Relaxed structures: Mo2C

Films of Mo2C with (11-20) faces were cut to different thicknesses. Each has the bulk's composition, and bare surfaces. The in-plane lattice was held at the bulk's, and all atoms relaxed.

Mo2C (P-3m1), relaxed in PBE (GPAW):
{"group": "P-3m1", "cell": {"a": 3.058, "c": 4.654}, "sites": [["C", "1b", 0, 0, 0.5], ["Mo", "2d", "1/3", "2/3", 0.2498]]}

The (11-20) surface of Mo2C (P-3m1), 4.6 Å film, relaxed in PBE (GPAW):
9
Lattice="4.6538 0 0 0 5.2973 0 0 0 16.0621" pbc="T T F"
C 2.327 2.649 6.41
Mo 3.522 1.039 6.719
Mo 1.132 4.258 6.719
C 2.327 0 8.031
Mo 1.106 1.778 8.031
Mo 3.548 3.519 8.031
Mo 3.522 1.039 9.343
Mo 1.132 4.258 9.343
C 2.327 2.649 9.652

The (11-20) surface of Mo2C (P-3m1), 6.1 Å film, relaxed in PBE (GPAW):
12
Lattice="4.6538 0 0 0 5.2973 0 0 0 17.5931" pbc="T T F"
C 2.327 2.649 6.413
Mo 3.55 1.076 6.718
Mo 1.104 4.221 6.718
C 2.327 0 7.972
Mo 1.126 1.754 8.004
Mo 3.528 3.543 8.004
Mo 3.528 0.895 9.589
C 2.327 2.649 9.621
Mo 1.126 4.403 9.589
Mo 1.104 1.573 10.875
Mo 3.55 3.725 10.875
C 2.327 0 11.18

The (11-20) surface of Mo2C (P-3m1), 7.7 Å film, relaxed in PBE (GPAW):
15
Lattice="4.6538 0 0 0 5.2973 0 0 0 19.1241" pbc="T T F"
C 2.327 2.649 6.442
Mo 3.576 1.077 6.745
Mo 1.078 4.22 6.745
C 2.327 0 7.96
Mo 1.114 1.747 8.008
Mo 3.54 3.55 8.008
Mo 3.464 0.904 9.562
C 2.327 2.649 9.562
Mo 1.19 4.393 9.562
Mo 1.114 1.747 11.116
Mo 3.54 3.55 11.116
C 2.327 0 11.164
Mo 3.576 1.077 12.379
Mo 1.078 4.22 12.379
C 2.327 2.649 12.682
